Crystal record: NaCuSe (Cmme)

NaCuSe was built from NaAgS (Cmme) by replacing S by Se, then replacing Ag by Cu.

We optimised the atoms and lattice with plane-wave PBEsol in VASP, keeping the symmetry. We then ran the hybrid HSE06 (VASP) on the result. For comparison we relaxed it with the machine-learned potential MACE-MPA-0.

Computing times, on virtual CPUs of a shared Intel Xeon server
Method | k-points | One run
PBEsol (VASP) | 7×7×7 | 2.1 min on 1 CPU
HSE06 (VASP) | 4×4×4 | 4 min on 16 CPUs
MACE-MPA-0 | n/a | under 1 s on 1 CPU
One run is the wall time to compute the 6-atom cell from scratch, at fixed geometry with those k-points, plus any analysis of its bands, orbitals and charges, which differs between methods.

The crystal is orthorhombic (Cmme). Its primitive cell in fractional coordinates:
a, b, c = 5.466, 5.466, 5.004 Å; α, β, γ = 90°, 90°, 102.54°
Na 0.75 0.75 0
Na 0.25 0.25 0
Se 0.25 0.75 0.2078
Se 0.75 0.25 0.7922
Cu 0.5 0 0.5
Cu 0 0.5 0.5

Property | PBEsol | HSE06 | MACE-MPA-0
Band gap (eV) | 1.66 | 2.90 | n/a
Formation energy (eV/atom) | −0.472 | n/a | −0.553
Volume per atom (Å³) | 24.33 | n/a | 25.42
Bulk modulus (GPa) | 24 | n/a | 22
Harmonic-mean electron mass (m_e) | 0.394 | n/a | n/a
Harmonic-mean hole mass (m_e) | 1.14 | n/a | n/a
Shear modulus (GPa) | 6 | n/a | 5
Debye temperature from elasticity (K) | 150 | n/a | 135

In PBEsol the gap is indirect; the valence edge is mainly Cu d and Se p; the conduction edge is mainly Cu d and Se s. Local-orbital LDA in the program SIESTA has no result, as it relaxes the parent to another structure.

At 0 K, MACE-MPA-0 finds a vibration that is very soft or unstable.